Relaxed structures: Ag9Zn2Ga

In Ag9Zn2Ga, one Zn atom in 4 was replaced by Cd or In. All runs used one cell of 24 atoms, in which the atoms and the lattice relaxed.

Ag9Zn2Ga (P4/mmm), relaxed in r2SCAN (doubtful: the k-mesh, or the interpolation on it, may be too coarse):
{"group": "P4/mmm", "cell": {"a": 4.036, "c": 12.246}, "sites": [["Ag", "1a", 0, 0, 0], ["Ag", "2e", 0, 0.5, 0.5], ["Ag", "2g", 0, 0, 0.3345], ["Ag", "4i", 0, 0.5, 0.1688], ["Ga", "1c", 0.5, 0.5, 0], ["Zn", "2h", 0.5, 0.5, 0.3342]]}

Ag9Zn2Ga (P4/mmm), relaxed in PBEsol (doubtful: the k-mesh, or the interpolation on it, may be too coarse):
{"group": "P4/mmm", "cell": {"a": 3.992, "c": 12.138}, "sites": [["Ag", "1a", 0, 0, 0], ["Ag", "2e", 0, 0.5, 0.5], ["Ag", "2g", 0, 0, 0.3344], ["Ag", "4i", 0, 0.5, 0.1686], ["Ga", "1c", 0.5, 0.5, 0], ["Zn", "2h", 0.5, 0.5, 0.3343]]}

Ag9Zn2Ga (P4/mmm), relaxed in r2SCAN+SOC (doubtful: the k-mesh, or the interpolation on it, may be too coarse):
{"group": "P4/mmm", "cell": {"a": 4.035, "c": 12.239}, "sites": [["Ag", "1a", 0, 0, 0], ["Ag", "2e", 0, 0.5, 0.5], ["Ag", "2g", 0, 0, 0.3345], ["Ag", "4i", 0, 0.5, 0.1688], ["Ga", "1c", 0.5, 0.5, 0], ["Zn", "2h", 0.5, 0.5, 0.3342]]}

Ag9Zn2Ga (P4/mmm), relaxed in HSE06 (doubtful: the k-mesh, or the interpolation on it, may be too coarse):
{"group": "P4/mmm", "cell": {"a": 4.067, "c": 12.369}, "sites": [["Ag", "1a", 0, 0, 0], ["Ag", "2e", 0, 0.5, 0.5], ["Ag", "2g", 0, 0, 0.3341], ["Ag", "4i", 0, 0.5, 0.168], ["Ga", "1c", 0.5, 0.5, 0], ["Zn", "2h", 0.5, 0.5, 0.3338]]}

Ag9Zn2Ga (P4/mmm), relaxed in HISS (doubtful: the k-mesh, or the interpolation on it, may be too coarse):
{"group": "P4/mmm", "cell": {"a": 4.063, "c": 12.358}, "sites": [["Ag", "1a", 0, 0, 0], ["Ag", "2e", 0, 0.5, 0.5], ["Ag", "2g", 0, 0, 0.3341], ["Ag", "4i", 0, 0.5, 0.1678], ["Ga", "1c", 0.5, 0.5, 0], ["Zn", "2h", 0.5, 0.5, 0.3337]]}

Cd substituting for Zn in Ag9Zn2Ga (P4/mmm), 1 in 4, relaxed in r2SCAN (doubtful: the k-mesh, or the interpolation on it, may be too coarse):
{"group": "I4mm", "cell": {"a": 5.746, "c": 24.54}, "sites": [["Ag", "4b", 0, 0.5, 0.0011], ["Ag", "4b", 0, 0.5, 0.1661], ["Ag", "4b", 0, 0.5, 0.3328], ["Ag", "8c", 0.2471, 0.2471, 0.4176], ["Ag", "8c", 0.2471, 0.2471, 0.248], ["Ag", "8c", 0.25, 0.25, 0.0844], ["Cd", "2a", 0, 0, 0.8329], ["Ga", "2a", 0, 0, 0.5015], ["Ga", "2a", 0, 0, 0.9999], ["Zn", "2a", 0, 0, 0.1656], ["Zn", "2a", 0, 0, 0.3329], ["Zn", "2a", 0, 0, 0.667]]}

Cd substituting for Zn in Ag9Zn2Ga (P4/mmm), 1 in 4, relaxed in PBEsol (doubtful: the k-mesh, or the interpolation on it, may be too coarse):
{"group": "I4mm", "cell": {"a": 5.68, "c": 24.324}, "sites": [["Ag", "4b", 0, 0.5, 0.0011], ["Ag", "4b", 0, 0.5, 0.1661], ["Ag", "4b", 0, 0.5, 0.3328], ["Ag", "8c", 0.2473, 0.2473, 0.4176], ["Ag", "8c", 0.2473, 0.2473, 0.2481], ["Ag", "8c", 0.25, 0.25, 0.5843], ["Cd", "2a", 0, 0, 0.8329], ["Ga", "2a", 0, 0, 0.5013], ["Ga", "2a", 0, 0, 0], ["Zn", "2a", 0, 0, 0.1659], ["Zn", "2a", 0, 0, 0.3328], ["Zn", "2a", 0, 0, 0.667]]}

Cd substituting for Zn in Ag9Zn2Ga (P4/mmm), 1 in 4, relaxed in HSE06 (doubtful: the k-mesh, or the interpolation on it, may be too coarse):
{"group": "I4mm", "cell": {"a": 5.788, "c": 24.787}, "sites": [["Ag", "4b", 0, 0.5, 0.0011], ["Ag", "4b", 0, 0.5, 0.166], ["Ag", "4b", 0, 0.5, 0.3329], ["Ag", "8c", 0.2474, 0.2474, 0.4179], ["Ag", "8c", 0.2474, 0.2474, 0.2482], ["Ag", "8c", 0.25, 0.25, 0.0839], ["Cd", "2a", 0, 0, 0.8332], ["Ga", "2a", 0, 0, 0], ["Ga", "2a", 0, 0, 0.5012], ["Zn", "2a", 0, 0, 0.1657], ["Zn", "2a", 0, 0, 0.3331], ["Zn", "2a", 0, 0, 0.6667]]}

Cd substituting for Zn in Ag9Zn2Ga (P4/mmm), 1 in 4, relaxed in HISS (doubtful: the k-mesh, or the interpolation on it, may be too coarse):
{"group": "I4mm", "cell": {"a": 5.782, "c": 24.768}, "sites": [["Ag", "4b", 0, 0.5, 0.0011], ["Ag", "4b", 0, 0.5, 0.1659], ["Ag", "4b", 0, 0.5, 0.333], ["Ag", "8c", 0.2474, 0.2474, 0.418], ["Ag", "8c", 0.2474, 0.2474, 0.2482], ["Ag", "8c", 0.25, 0.25, 0.5838], ["Cd", "2a", 0, 0, 0.8332], ["Ga", "2a", 0, 0, 0.0001], ["Ga", "2a", 0, 0, 0.5012], ["Zn", "2a", 0, 0, 0.1656], ["Zn", "2a", 0, 0, 0.3332], ["Zn", "2a", 0, 0, 0.6667]]}

In substituting for Zn in Ag9Zn2Ga (P4/mmm), 1 in 4, relaxed in r2SCAN (doubtful: the k-mesh, or the interpolation on it, may be too coarse):
{"group": "I4mm", "cell": {"a": 5.803, "c": 24.158}, "sites": [["Ag", "4b", 0, 0.5, 0.0014], ["Ag", "4b", 0, 0.5, 0.1657], ["Ag", "4b", 0, 0.5, 0.3329], ["Ag", "8c", 0.2462, 0.2462, 0.2475], ["Ag", "8c", 0.2463, 0.2463, 0.4182], ["Ag", "8c", 0.25, 0.25, 0.0843], ["Ga", "2a", 0, 0, 0.0007], ["Ga", "2a", 0, 0, 0.5017], ["In", "2a", 0, 0, 0.8327], ["Zn", "2a", 0, 0, 0.1656], ["Zn", "2a", 0, 0, 0.3327], ["Zn", "2a", 0, 0, 0.6666]]}

In substituting for Zn in Ag9Zn2Ga (P4/mmm), 1 in 4, relaxed in PBEsol (doubtful: the k-mesh, or the interpolation on it, may be too coarse):
{"group": "I4mm", "cell": {"a": 5.743, "c": 23.901}, "sites": [["Ag", "4b", 0, 0.5, 0.0013], ["Ag", "4b", 0, 0.5, 0.1657], ["Ag", "4b", 0, 0.5, 0.333], ["Ag", "8c", 0.2464, 0.2464, 0.2476], ["Ag", "8c", 0.2465, 0.2465, 0.4182], ["Ag", "8c", 0.25, 0.25, 0.5842], ["Ga", "2a", 0, 0, 0.0007], ["Ga", "2a", 0, 0, 0.5016], ["In", "2a", 0, 0, 0.8326], ["Zn", "2a", 0, 0, 0.1657], ["Zn", "2a", 0, 0, 0.3327], ["Zn", "2a", 0, 0, 0.6667]]}

In substituting for Zn in Ag9Zn2Ga (P4/mmm), 1 in 4, relaxed in r2SCAN+SOC (doubtful: the k-mesh, or the interpolation on it, may be too coarse):
{"group": "I4mm", "cell": {"a": 5.801, "c": 24.144}, "sites": [["Ag", "4b", 0, 0.5, 0.0014], ["Ag", "4b", 0, 0.5, 0.1657], ["Ag", "4b", 0, 0.5, 0.3329], ["Ag", "8c", 0.2462, 0.2462, 0.2475], ["Ag", "8c", 0.2464, 0.2464, 0.4182], ["Ag", "8c", 0.25, 0.25, 0.0843], ["Ga", "2a", 0, 0, 0.0007], ["Ga", "2a", 0, 0, 0.5016], ["In", "2a", 0, 0, 0.8327], ["Zn", "2a", 0, 0, 0.1656], ["Zn", "2a", 0, 0, 0.3327], ["Zn", "2a", 0, 0, 0.6666]]}

In substituting for Zn in Ag9Zn2Ga (P4/mmm), 1 in 4, relaxed in HSE06 (doubtful: the k-mesh, or the interpolation on it, may be too coarse):
{"group": "I4mm", "cell": {"a": 5.844, "c": 24.396}, "sites": [["Ag", "4b", 0, 0.5, 0.0013], ["Ag", "4b", 0, 0.5, 0.1656], ["Ag", "4b", 0, 0.5, 0.3331], ["Ag", "8c", 0.2467, 0.2467, 0.2477], ["Ag", "8c", 0.2469, 0.2469, 0.4184], ["Ag", "8c", 0.25, 0.25, 0.5839], ["Ga", "2a", 0, 0, 0.0007], ["Ga", "2a", 0, 0, 0.5013], ["In", "2a", 0, 0, 0.8329], ["Zn", "2a", 0, 0, 0.1658], ["Zn", "2a", 0, 0, 0.3329], ["Zn", "2a", 0, 0, 0.6664]]}

In substituting for Zn in Ag9Zn2Ga (P4/mmm), 1 in 4, relaxed in HISS (doubtful: the k-mesh, or the interpolation on it, may be too coarse):
{"group": "I4mm", "cell": {"a": 5.837, "c": 24.381}, "sites": [["Ag", "4b", 0, 0.5, 0.0013], ["Ag", "4b", 0, 0.5, 0.1656], ["Ag", "4b", 0, 0.5, 0.3331], ["Ag", "8c", 0.2469, 0.2469, 0.2478], ["Ag", "8c", 0.247, 0.247, 0.4184], ["Ag", "8c", 0.25, 0.25, 0.5838], ["Ga", "2a", 0, 0, 0.0008], ["Ga", "2a", 0, 0, 0.5012], ["In", "2a", 0, 0, 0.833], ["Zn", "2a", 0, 0, 0.1658], ["Zn", "2a", 0, 0, 0.3329], ["Zn", "2a", 0, 0, 0.6663]]}
